YZn2Ga2 (P4/nmm)

YZn2Ga2 was derived from YCu2Ga2 (P4/nmm) by replacing Cu by Zn.

Method
PBEsol: plane-wave DFT (VASP), gave the structure
SevenNet-0: machine-learned potential, relaxed for itself

Computing times, on virtual CPUs of a shared Intel Xeon server
Method | k-points | One run
PBEsol (VASP) | 8×8×3 | 73 s on 4 CPUs
r2SCAN (VASP) | 8×8×3 | 3.8 min on 4 CPUs
SevenNet-0 | n/a | under 1 s on 1 CPU
One run is the wall time to compute the 10-atom cell from scratch, at fixed geometry with those k-points, plus any analysis of its bands, orbitals and charges, which differs between methods.

In a related crystal, the density of states at E_F still moved on a denser k-mesh. The density of states is a broadened average over interpolated bands, and can be 20% or more from the value at the Fermi level itself.

Structure
The crystal is tetragonal, P4/nmm (No. 129, origin choice 1), with a = 4.061 Å, c = 10.649 Å. Its sites are Zn 2a (0, 0, 0), 2c (0, 1/2, 0.3599); Ga 2b (0, 0, 1/2), 2c (0, 1/2, 0.1376); Y 2c (1/2, 0, 0.2489).

Properties
Property | PBEsol | SevenNet-0
Formation energy (eV/atom) | −0.473 | −0.447
Volume per atom (Å³) | 17.56 | 18.55
Bulk modulus (GPa) | n/a | 74
Density of states at E_F (states/eV per atom) | 0.23 | n/a

It has no band gap in PBEsol, and the states at the Fermi level are mainly Y d and Ga p.

Stability
At 0 K, SevenNet-0 finds no imaginary vibration in a supercell of 40 atoms.